Relaxed structures: SnO2

Films of SnO2 with (110) faces were cut to different thicknesses. Each has the bulk's composition, and bare surfaces. The in-plane lattice was held at the bulk's, and all atoms relaxed.

SnO2 (Pbcn), relaxed in r2SCAN+D3(BJ)-ATM:
{"group": "Pbcn", "cell": {"a": 4.724, "b": 5.732, "c": 5.229}, "sites": [["O", "8d", 0.2302, 0.1072, 0.0787], ["Sn", "4c", 0, 0.1654, 0.75]]}

The (110) surface of SnO2 (Pbcn), 3.7 Å film, relaxed in HSE06:
12
Lattice="5.2252 0 0 0 7.4297 0 0 0 15.4623" pbc="T T F"
O 5.112 2.907 6.34
O 2.726 6.622 6.34
O 2.187 1.851 7.462
O 0.425 5.566 7.462
Sn 1.188 3.709 7.575
Sn 1.424 7.424 7.575
Sn 4.037 2.306 7.887
Sn 3.801 6.021 7.887
O 4.8 0.449 8
O 3.038 4.164 8
O 0.113 3.108 9.122
O 2.499 6.823 9.122

The (110) surface of SnO2 (Pbcn), 3.7 Å film, relaxed in PBEsol:
12
Lattice="5.2483 0 0 0 7.4546 0 0 0 15.4623" pbc="T T F"
O 5.115 2.889 6.327
O 2.758 6.616 6.327
O 2.21 1.867 7.373
O 0.414 5.594 7.373
Sn 1.192 3.726 7.546
Sn 1.432 7.453 7.546
Sn 4.056 2.31 7.916
Sn 3.816 6.037 7.916
O 4.834 0.441 8.089
O 3.038 4.169 8.089
O 0.134 3.147 9.135
O 2.491 6.874 9.135

The (110) surface of SnO2 (Pbcn), 3.7 Å film, relaxed in r2SCAN:
12
Lattice="5.2381 0 0 0 7.4417 0 0 0 15.4623" pbc="T T F"
O 5.1 2.885 6.34
O 2.757 6.606 6.34
O 2.203 1.858 7.402
O 0.417 5.579 7.402
Sn 1.194 3.716 7.538
Sn 1.426 7.437 7.538
Sn 4.045 2.309 7.925
Sn 3.813 6.03 7.925
O 4.822 0.446 8.06
O 3.036 4.167 8.06
O 0.138 3.14 9.123
O 2.481 6.861 9.123

The (110) surface of SnO2 (Pbcn), 3.7 Å film, relaxed in r2SCAN+D3(BJ)-ATM:
12
Lattice="5.2295 0 0 0 7.4277 0 0 0 15.4623" pbc="T T F"
O 5.084 2.871 6.341
O 2.76 6.584 6.341
O 2.202 1.856 7.386
O 0.413 5.57 7.386
Sn 1.192 3.71 7.527
Sn 1.423 7.424 7.527
Sn 4.037 2.304 7.935
Sn 3.807 6.018 7.935
O 4.817 0.444 8.077
O 3.027 4.158 8.077
O 0.145 3.143 9.121
O 2.47 6.857 9.121

The (110) surface of SnO2 (Pbcn), 7.3 Å film, relaxed in HSE06:
24
Lattice="5.2252 0 0 0 7.4297 0 0 0 19.1215" pbc="T T F"
O 4.94 2.894 6.528
O 2.898 6.609 6.528
O 2.205 1.923 7.204
O 0.408 5.637 7.204
Sn 1.391 0.072 7.36
Sn 1.221 3.787 7.36
O 4.829 0.521 8.109
O 3.009 4.236 8.109
Sn 3.948 2.354 8.187
Sn 3.89 6.069 8.187
O 0.405 3.217 9.133
O 2.207 6.932 9.133
O 3.018 2.091 9.989
O 4.82 5.806 9.989
Sn 1.336 2.955 10.935
Sn 1.277 6.669 10.935
O 0.396 1.073 11.013
O 2.217 4.788 11.013
Sn 3.834 1.522 11.761
Sn 4.004 5.237 11.761
O 4.817 3.386 11.918
O 3.021 7.101 11.918
O 2.328 2.414 12.594
O 0.285 6.129 12.594

The (110) surface of SnO2 (Pbcn), 7.3 Å film, relaxed in PBEsol:
24
Lattice="5.2483 0 0 0 7.4546 0 0 0 19.1215" pbc="T T F"
O 4.956 2.9 6.506
O 2.917 6.628 6.506
O 2.223 1.94 7.163
O 0.401 5.667 7.163
Sn 1.4 0.079 7.349
Sn 1.224 3.807 7.349
O 4.857 0.52 8.13
O 3.016 4.247 8.13
Sn 3.965 2.361 8.186
Sn 3.907 6.088 8.186
O 0.397 3.244 9.132
O 2.227 6.971 9.132
O 3.021 2.083 9.989
O 4.852 5.81 9.989
Sn 1.341 2.966 10.935
Sn 1.283 6.693 10.935
O 0.392 1.079 10.991
O 2.232 4.806 10.991
Sn 3.848 1.52 11.772
Sn 4.024 5.247 11.772
O 4.847 3.386 11.959
O 3.025 7.114 11.959
O 2.331 2.426 12.616
O 0.293 6.153 12.616

The (110) surface of SnO2 (Pbcn), 7.3 Å film, relaxed in r2SCAN:
24
Lattice="5.2381 0 0 0 7.4417 0 0 0 19.1215" pbc="T T F"
O 4.947 2.893 6.518
O 2.91 6.614 6.518
O 2.214 1.927 7.19
O 0.405 5.648 7.19
Sn 1.392 0.071 7.346
Sn 1.227 3.792 7.346
O 4.844 0.52 8.123
O 3.013 4.241 8.123
Sn 3.959 2.357 8.192
Sn 3.898 6.078 8.192
O 0.405 3.23 9.128
O 2.214 6.95 9.128
O 3.024 2.087 9.993
O 4.833 5.808 9.993
Sn 1.34 2.96 10.93
Sn 1.279 6.681 10.93
O 0.394 1.077 10.999
O 2.225 4.797 10.999
Sn 3.846 1.525 11.775
Sn 4.011 5.246 11.775
O 4.833 3.39 11.931
O 3.024 7.111 11.931
O 2.328 2.424 12.604
O 0.291 6.145 12.604

The (110) surface of SnO2 (Pbcn), 7.3 Å film, relaxed in r2SCAN+D3(BJ)-ATM:
24
Lattice="5.2295 0 0 0 7.4277 0 0 0 19.1215" pbc="T T F"
O 4.937 2.884 6.519
O 2.907 6.598 6.519
O 2.212 1.923 7.19
O 0.403 5.637 7.19
Sn 1.389 0.071 7.345
Sn 1.225 3.785 7.345
O 4.837 0.518 8.13
O 3.007 4.232 8.13
Sn 3.953 2.352 8.196
Sn 3.891 6.065 8.196
O 0.403 3.226 9.127
O 2.211 6.94 9.127
O 3.018 2.081 9.994
O 4.826 5.795 9.994
Sn 1.338 2.955 10.926
Sn 1.277 6.669 10.926
O 0.393 1.075 10.991
O 2.222 4.789 10.991
Sn 3.84 1.522 11.776
Sn 4.004 5.236 11.776
O 4.827 3.384 11.932
O 3.018 7.098 11.932
O 2.322 2.423 12.603
O 0.292 6.137 12.603

The (110) surface of SnO2 (Pbcn), 11.0 Å film, relaxed in HSE06:
36
Lattice="5.2252 0 0 0 7.4297 0 0 0 22.7807" pbc="T T F"
O 4.935 2.876 6.537
O 2.903 6.59 6.537
O 2.214 1.933 7.238
O 0.398 5.648 7.238
Sn 1.389 0.082 7.327
Sn 1.223 3.797 7.327
O 4.834 0.529 8.118
O 3.004 4.244 8.118
Sn 3.947 2.364 8.239
Sn 3.891 6.079 8.239
O 0.386 3.276 9.094
O 2.226 6.991 9.094
O 3.036 2.149 10.104
O 4.802 5.864 10.104
O 0.42 1.127 10.935
Sn 1.319 3.018 10.864
O 2.192 4.842 10.935
Sn 1.293 6.733 10.864
O 4.805 3.474 11.846
O 3.033 7.189 11.846
Sn 3.906 1.583 11.916
Sn 3.932 5.298 11.916
O 2.189 2.452 12.677
O 0.423 6.167 12.677
O 4.839 1.325 13.687
O 2.999 5.04 13.687
Sn 1.278 2.238 14.542
Sn 1.334 5.952 14.542
O 2.221 0.357 14.663
O 0.392 4.072 14.663
Sn 4.002 0.805 15.454
O 3.011 2.668 15.543
Sn 3.836 4.519 15.454
O 4.827 6.383 15.543
O 0.29 1.726 16.243
O 2.322 5.441 16.243

The (110) surface of SnO2 (Pbcn), 11.0 Å film, relaxed in PBEsol:
36
Lattice="5.2483 0 0 0 7.4546 0 0 0 22.7807" pbc="T T F"
O 4.953 2.867 6.51
O 2.919 6.594 6.51
O 2.235 1.943 7.191
O 0.389 5.67 7.191
Sn 1.396 0.082 7.305
Sn 1.228 3.809 7.305
O 4.861 0.521 8.131
O 3.012 4.248 8.131
Sn 3.965 2.364 8.234
Sn 3.907 6.091 8.234
O 0.378 3.307 9.085
O 2.246 7.035 9.085
O 3.042 2.142 10.101
O 4.83 5.869 10.101
O 0.414 1.138 10.911
Sn 1.325 3.035 10.859
O 2.21 4.865 10.911
Sn 1.299 6.763 10.859
Sn 3.923 1.582 11.922
O 4.834 3.479 11.87
Sn 3.949 5.309 11.922
O 3.038 7.206 11.87
O 2.206 2.475 12.68
O 0.418 6.202 12.68
O 4.87 1.309 13.696
O 3.002 5.037 13.696
Sn 1.283 2.253 14.546
Sn 1.341 5.98 14.546
O 2.236 0.368 14.649
O 0.388 4.096 14.649
Sn 4.02 0.807 15.475
Sn 3.852 4.535 15.475
O 3.013 2.674 15.59
O 4.86 6.401 15.59
O 0.295 1.75 16.271
O 2.329 5.477 16.271

The (110) surface of SnO2 (Pbcn), 11.0 Å film, relaxed in r2SCAN:
36
Lattice="5.2381 0 0 0 7.4417 0 0 0 22.7807" pbc="T T F"
O 4.942 2.871 6.525
O 2.915 6.591 6.525
O 2.224 1.935 7.221
O 0.395 5.656 7.221
Sn 1.39 0.079 7.31
Sn 1.229 3.8 7.31
O 4.848 0.526 8.129
O 3.009 4.247 8.129
Sn 3.957 2.364 8.241
Sn 3.9 6.085 8.241
O 0.386 3.289 9.087
O 2.233 7.01 9.087
O 3.042 2.145 10.103
O 4.816 5.866 10.103
O 0.419 1.131 10.926
Sn 1.322 3.026 10.86
O 2.2 4.852 10.926
Sn 1.297 6.746 10.86
Sn 3.916 1.583 11.921
O 4.819 3.478 11.855
Sn 3.941 5.304 11.921
O 3.038 7.199 11.855
O 2.197 2.464 12.678
O 0.423 6.184 12.678
O 4.852 1.32 13.694
O 3.005 5.041 13.694
Sn 1.281 2.245 14.54
Sn 1.338 5.966 14.54
O 2.229 0.362 14.652
O 0.39 4.083 14.652
Sn 4.009 0.809 15.47
Sn 3.848 4.53 15.47
O 3.014 2.674 15.56
O 4.843 6.395 15.56
O 0.296 1.738 16.256
O 2.323 5.459 16.256

The (110) surface of SnO2 (Pbcn), 11.0 Å film, relaxed in r2SCAN+D3(BJ)-ATM:
36
Lattice="5.2295 0 0 0 7.4277 0 0 0 22.7807" pbc="T T F"
O 4.933 2.861 6.529
O 2.911 6.575 6.529
O 2.221 1.931 7.223
O 0.393 5.645 7.223
Sn 1.387 0.078 7.313
Sn 1.227 3.792 7.313
O 4.841 0.524 8.14
O 3.003 4.237 8.14
Sn 3.951 2.358 8.248
Sn 3.893 6.072 8.248
O 0.385 3.286 9.089
O 2.23 7 9.089
O 3.036 2.139 10.105
O 4.808 5.852 10.105
O 0.417 1.13 10.925
Sn 1.32 3.021 10.859
O 2.197 4.843 10.925
Sn 1.295 6.735 10.859
Sn 3.91 1.579 11.921
O 4.812 3.471 11.856
Sn 3.935 5.293 11.921
O 3.032 7.184 11.856
O 2.194 2.462 12.675
O 0.421 6.175 12.675
O 4.844 1.314 13.691
O 3 5.028 13.691
Sn 1.279 2.242 14.533
Sn 1.336 5.956 14.533
O 2.227 0.363 14.641
O 0.388 4.077 14.641
Sn 4.002 0.808 15.468
Sn 3.842 4.522 15.468
O 3.008 2.669 15.557
O 4.836 6.383 15.557
O 0.297 1.739 16.251
O 2.318 5.453 16.251
